Relaxed structures: Al2CO

The C and O atoms of Al2CO were arranged in different patterns on the sites that they share. All patterns used one cell of 16 atoms with 8 of these sites, and the atoms and the lattice relaxed.

Al2CO (R3m), relaxed in PBE+D3(BJ) (Quantum ESPRESSO):
{"group": "R3m", "cell": {"a": 3.228, "c": 15.139}, "sites": [["Al", "3a", 0, 0, 0.0047], ["Al", "3a", 0, 0, 0.4913], ["C", "3a", 0, 0, 0.1284], ["O", "3a", 0, 0, 0.6255]]}

Al2CO (P-4m2), relaxed in PBE+D3(BJ) (Quantum ESPRESSO):
{"group": "P-4m2", "cell": {"a": 3.285, "c": 4.127}, "sites": [["Al", "2g", 0, 0.5, 0.2608], ["C", "1d", 0, 0, 0.5], ["O", "1b", 0.5, 0.5, 0]]}
